Relaxed structures: Mg5S4Se

In Mg5S4Se, one Mg atom in 25 (next to 2 S and 4 Se) was replaced by Ca or Au. All runs used one cell of 50 atoms, in which the atoms and the lattice relaxed.

Mg5S4Se (I4/mmm), relaxed in N12 (VASP):
{"group": "I4/mmm", "cell": {"a": 3.672, "c": 25.908}, "sites": [["Mg", "2a", 0, 0, 0], ["Mg", "4e", 0, 0, 0.2005], ["Mg", "4e", 0, 0, 0.396], ["S", "4e", 0, 0, 0.102], ["S", "4e", 0, 0, 0.2987], ["Se", "2b", 0, 0, 0.5]]}

Mg5S4Se (I4/mmm), relaxed in BLYP (our DFT code):
{"group": "I4/mmm", "cell": {"a": 3.786, "c": 26.727}, "sites": [["Mg", "2a", 0, 0, 0], ["Mg", "4e", 0, 0, 0.2004], ["Mg", "4e", 0, 0, 0.3959], ["S", "4e", 0, 0, 0.1023], ["S", "4e", 0, 0, 0.2988], ["Se", "2b", 0, 0, 0.5]]}

Mg5S4Se (I4/mmm), relaxed in r2SCAN+D4 (our DFT code):
{"group": "I4/mmm", "cell": {"a": 3.708, "c": 26.178}, "sites": [["Mg", "2a", 0, 0, 0], ["Mg", "4e", 0, 0, 0.2003], ["Mg", "4e", 0, 0, 0.3965], ["S", "4e", 0, 0, 0.1018], ["S", "4e", 0, 0, 0.2989], ["Se", "2b", 0, 0, 0.5]]}

Ca substituting for Mg (next to 2 S and 4 Se) in Mg5S4Se (I4/mmm), 1 in 25, relaxed in r2SCAN (our DFT code):
{"group": "I4/m", "cell": {"a": 8.364, "c": 26.364}, "sites": [["Ca", "2a", 0, 0, 0], ["Mg", "4e", 0, 0, 0.2015], ["Mg", "4e", 0, 0, 0.3963], ["Mg", "8h", 0.1045, 0.7027, 0.5], ["Mg", "16i", 0.1002, 0.6983, 0.1045], ["Mg", "16i", 0.1005, 0.6998, 0.2995], ["S", "4e", 0, 0, 0.1052], ["S", "4e", 0, 0, 0.299], ["S", "16i", 0.1003, 0.6992, 0.2014], ["S", "16i", 0.1015, 0.7003, 0.3976], ["Se", "2b", 0, 0, 0.5], ["Se", "8h", 0.1035, 0.6873, 0]]}

Ca substituting for Mg (next to 2 S and 4 Se) in Mg5S4Se (I4/mmm), 1 in 25, relaxed in PBEsol (VASP):
{"group": "I4/m", "cell": {"a": 8.32, "c": 26.231}, "sites": [["Ca", "2a", 0, 0, 0], ["Mg", "4e", 0, 0, 0.2015], ["Mg", "4e", 0, 0, 0.3964], ["Mg", "8h", 0.1051, 0.7028, 0.5], ["Mg", "16i", 0.1001, 0.6984, 0.1044], ["Mg", "16i", 0.1005, 0.6998, 0.2996], ["S", "4e", 0, 0, 0.105], ["S", "4e", 0, 0, 0.2991], ["S", "16i", 0.1003, 0.6992, 0.2015], ["S", "16i", 0.1014, 0.7003, 0.3979], ["Se", "2b", 0, 0, 0.5], ["Se", "8h", 0.103, 0.6871, 0]]}

Ca substituting for Mg (next to 2 S and 4 Se) in Mg5S4Se (I4/mmm), 1 in 25, relaxed in N12 (VASP):
{"group": "I4/m", "cell": {"a": 8.25, "c": 26.007}, "sites": [["Ca", "2a", 0, 0, 0], ["Mg", "4e", 0, 0, 0.2013], ["Mg", "4e", 0, 0, 0.3957], ["Mg", "8h", 0.1051, 0.703, 0.5], ["Mg", "16i", 0.1002, 0.6981, 0.1047], ["Mg", "16i", 0.1005, 0.6999, 0.2992], ["S", "4e", 0, 0, 0.1052], ["S", "4e", 0, 0, 0.2987], ["S", "16i", 0.1003, 0.6992, 0.2014], ["S", "16i", 0.1016, 0.7004, 0.3975], ["Se", "2b", 0, 0, 0.5], ["Se", "8h", 0.1032, 0.6868, 0]]}

Ca substituting for Mg (next to 2 S and 4 Se) in Mg5S4Se (I4/mmm), 1 in 25, relaxed in BLYP (our DFT code):
{"group": "I4/m", "cell": {"a": 8.509, "c": 26.815}, "sites": [["Ca", "2a", 0, 0, 0], ["Mg", "4e", 0, 0, 0.2014], ["Mg", "4e", 0, 0, 0.3957], ["Mg", "8h", 0.1039, 0.7025, 0.5], ["Mg", "16i", 0.1004, 0.6981, 0.1051], ["Mg", "16i", 0.1005, 0.6999, 0.2993], ["S", "4e", 0, 0, 0.1054], ["S", "4e", 0, 0, 0.2988], ["S", "16i", 0.1004, 0.6992, 0.2016], ["S", "16i", 0.1016, 0.7002, 0.397], ["Se", "2b", 0, 0, 0.5], ["Se", "8h", 0.1041, 0.6874, 0]]}

Ca substituting for Mg (next to 2 S and 4 Se) in Mg5S4Se (I4/mmm), 1 in 25, relaxed in r2SCAN+D4 (our DFT code):
{"group": "I4/m", "cell": {"a": 8.332, "c": 26.265}, "sites": [["Ca", "2a", 0, 0, 0], ["Mg", "4e", 0, 0, 0.2015], ["Mg", "4e", 0, 0, 0.3964], ["Mg", "8h", 0.1047, 0.7027, 0.5], ["Mg", "16i", 0.1001, 0.6983, 0.1044], ["Mg", "16i", 0.1005, 0.6998, 0.2995], ["S", "4e", 0, 0, 0.1051], ["S", "4e", 0, 0, 0.299], ["S", "16i", 0.1003, 0.6992, 0.2014], ["S", "16i", 0.1015, 0.7003, 0.3977], ["Se", "2b", 0, 0, 0.5], ["Se", "8h", 0.1034, 0.6873, 0]]}

Ca substituting for Mg (next to 2 S and 4 Se) in Mg5S4Se (I4/mmm), 1 in 25, relaxed in HSE06 (our DFT code):
{"group": "I4/m", "cell": {"a": 8.351, "c": 26.321}, "sites": [["Ca", "2a", 0, 0, 0], ["Mg", "4e", 0, 0, 0.2015], ["Mg", "4e", 0, 0, 0.3962], ["Mg", "8h", 0.1048, 0.7028, 0.5], ["Mg", "16i", 0.1002, 0.6982, 0.1046], ["Mg", "16i", 0.1005, 0.6998, 0.2995], ["S", "4e", 0, 0, 0.1053], ["S", "4e", 0, 0, 0.299], ["S", "16i", 0.1003, 0.6992, 0.2015], ["S", "16i", 0.1015, 0.7003, 0.3976], ["Se", "2b", 0, 0, 0.5], ["Se", "8h", 0.1035, 0.6868, 0]]}

Au substituting for Mg (next to 2 S and 4 Se) in Mg5S4Se (I4/mmm), 1 in 25, spin-polarized, relaxed in r2SCAN (our DFT code):
{"group": "I4/m", "cell": {"a": 8.307, "c": 26.535}, "sites": [["Au", "2a", 0, 0, 0], ["Mg", "4e", 0, 0, 0.2029], ["Mg", "4e", 0, 0, 0.396], ["Mg", "8h", 0.103, 0.702, 0.5], ["Mg", "16i", 0.0989, 0.7036, 0.1048], ["Mg", "16i", 0.1005, 0.6989, 0.2997], ["S", "4e", 0, 0, 0.1095], ["S", "4e", 0, 0, 0.2994], ["S", "16i", 0.0992, 0.6998, 0.3987], ["S", "16i", 0.102, 0.6976, 0.2016], ["Se", "2b", 0, 0, 0.5], ["Se", "8h", 0.0965, 0.7025, 0]]}

Au substituting for Mg (next to 2 S and 4 Se) in Mg5S4Se (I4/mmm), 1 in 25, spin-polarized, relaxed in PBEsol (VASP) (doubtful):
{"group": "I4/m", "cell": {"a": 8.268, "c": 26.362}, "sites": [["Au", "2a", 0, 0, 0], ["Mg", "4e", 0, 0, 0.2028], ["Mg", "4e", 0, 0, 0.396], ["Mg", "8h", 0.1031, 0.7027, 0.5], ["Mg", "16i", 0.0988, 0.7035, 0.1046], ["Mg", "16i", 0.1006, 0.6989, 0.2998], ["S", "4e", 0, 0, 0.1089], ["S", "4e", 0, 0, 0.2994], ["S", "16i", 0.0988, 0.7, 0.399], ["S", "16i", 0.1019, 0.6977, 0.2016], ["Se", "2b", 0, 0, 0.5], ["Se", "8h", 0.0944, 0.7028, 0]]}

Au substituting for Mg (next to 2 S and 4 Se) in Mg5S4Se (I4/mmm), 1 in 25, spin-polarized, relaxed in N12 (VASP):
{"group": "I4/m", "cell": {"a": 8.199, "c": 26.174}, "sites": [["Au", "2a", 0, 0, 0], ["Mg", "4e", 0, 0, 0.2031], ["Mg", "4e", 0, 0, 0.3954], ["Mg", "8h", 0.1035, 0.7025, 0.5], ["Mg", "16i", 0.099, 0.7036, 0.1051], ["Mg", "16i", 0.1007, 0.6987, 0.2996], ["S", "4e", 0, 0, 0.1099], ["S", "4e", 0, 0, 0.2992], ["S", "16i", 0.0991, 0.6999, 0.3986], ["S", "16i", 0.1021, 0.6974, 0.2017], ["Se", "2b", 0, 0, 0.5], ["Se", "8h", 0.0963, 0.7016, 0]]}

Au substituting for Mg (next to 2 S and 4 Se) in Mg5S4Se (I4/mmm), 1 in 25, spin-polarized, relaxed in BLYP (our DFT code):
{"group": "I4/m", "cell": {"a": 8.453, "c": 27.05}, "sites": [["Au", "2a", 0, 0, 0], ["Mg", "4e", 0, 0, 0.2032], ["Mg", "4e", 0, 0, 0.3952], ["Mg", "8h", 0.105, 0.7028, 0.5], ["Mg", "16i", 0.0986, 0.7038, 0.1056], ["Mg", "16i", 0.1003, 0.6988, 0.2994], ["S", "4e", 0, 0, 0.1109], ["S", "4e", 0, 0, 0.299], ["S", "16i", 0.0998, 0.7001, 0.3982], ["S", "16i", 0.1025, 0.6968, 0.2018], ["Se", "2b", 0, 0, 0.5], ["Se", "8h", 0.0963, 0.7004, 0]]}

Au substituting for Mg (next to 2 S and 4 Se) in Mg5S4Se (I4/mmm), 1 in 25, spin-polarized, relaxed in r2SCAN+D4 (our DFT code):
{"group": "I4/m", "cell": {"a": 8.276, "c": 26.419}, "sites": [["Au", "2a", 0, 0, 0], ["Mg", "4e", 0, 0, 0.2029], ["Mg", "4e", 0, 0, 0.3961], ["Mg", "8h", 0.103, 0.702, 0.5], ["Mg", "16i", 0.0989, 0.7035, 0.1047], ["Mg", "16i", 0.1006, 0.6989, 0.2997], ["S", "4e", 0, 0, 0.1093], ["S", "4e", 0, 0, 0.2995], ["S", "16i", 0.0991, 0.6998, 0.3988], ["S", "16i", 0.1019, 0.6977, 0.2016], ["Se", "2b", 0, 0, 0.5], ["Se", "8h", 0.0966, 0.7021, 0]]}

Au substituting for Mg (next to 2 S and 4 Se) in Mg5S4Se (I4/mmm), 1 in 25, spin-polarized, relaxed in HSE06 (our DFT code):
{"group": "I4/m", "cell": {"a": 8.292, "c": 26.49}, "sites": [["Au", "2a", 0, 0, 0], ["Mg", "4e", 0, 0, 0.2031], ["Mg", "4e", 0, 0, 0.3959], ["Mg", "8h", 0.103, 0.7021, 0.5], ["Mg", "16i", 0.0989, 0.7037, 0.1049], ["Mg", "16i", 0.1006, 0.6988, 0.2997], ["S", "4e", 0, 0, 0.1098], ["S", "4e", 0, 0, 0.2994], ["S", "16i", 0.099, 0.6998, 0.3988], ["S", "16i", 0.1021, 0.6974, 0.2017], ["Se", "2b", 0, 0, 0.5], ["Se", "8h", 0.0959, 0.7033, 0]]}
